Relaxed structures: YSb

The crystal structure of YSb was changed from rocksalt to NiAs type or zinc blende. The composition was held, and the atoms and the lattice relaxed within each structure's symmetry.

YSb (P63/mmc), relaxed in r2SCAN (VASP):
{"group": "P6_3/mmc", "cell": {"a": 4.361, "c": 7.488}, "sites": [["Sb", "2c", "1/3", "2/3", 0.25], ["Y", "2a", 0, 0, 0]]}

YSb (P63/mmc), relaxed in PBEsol (VASP):
{"group": "P6_3/mmc", "cell": {"a": 4.291, "c": 7.414}, "sites": [["Sb", "2c", "1/3", "2/3", 0.25], ["Y", "2a", 0, 0, 0]]}

YSb (F-43m), relaxed in r2SCAN (VASP):
{"group": "F-43m", "cell": {"a": 6.94}, "sites": [["Sb", "4d", 0.25, 0.25, 0.75], ["Y", "4a", 0, 0, 0]]}

YSb (F-43m), relaxed in PBEsol (VASP):
{"group": "F-43m", "cell": {"a": 6.864}, "sites": [["Sb", "4d", 0.25, 0.25, 0.75], ["Y", "4a", 0, 0, 0]]}

YSb (F-43m), relaxed in LAK (VASP):
{"group": "F-43m", "cell": {"a": 7.049}, "sites": [["Sb", "4d", 0.25, 0.25, 0.75], ["Y", "4a", 0, 0, 0]]}
